Relaxed structures: Hg3SeTe2

In Hg3SeTe2, every Hg atom was replaced by Mg, Zn or Cd. Each began in the structure of Hg3SeTe2, and the atoms and the lattice relaxed within its symmetry.

Cd3SeTe2 (P3m1), held on the lattice of Hg3SeTe2, relaxed in PBEsol:
{"group": "P3m1", "cell": {"a": 4.518, "c": 22.11}, "sites": [["Cd", "1a", 0, 0, 0.0034], ["Cd", "1a", 0, 0, 0.5033], ["Cd", "1b", "1/3", "2/3", 0.1763], ["Cd", "1b", "1/3", "2/3", 0.6569], ["Cd", "1c", "2/3", "1/3", 0.33], ["Cd", "1c", "2/3", "1/3", 0.8304], ["Se", "1a", 0, 0, 0.623], ["Se", "1b", "1/3", "2/3", 0.296], ["Te", "1a", 0, 0, 0.1306], ["Te", "1b", "1/3", "2/3", 0.7847], ["Te", "1c", "2/3", "1/3", 0.4577], ["Te", "1c", "2/3", "1/3", 0.9576]]}
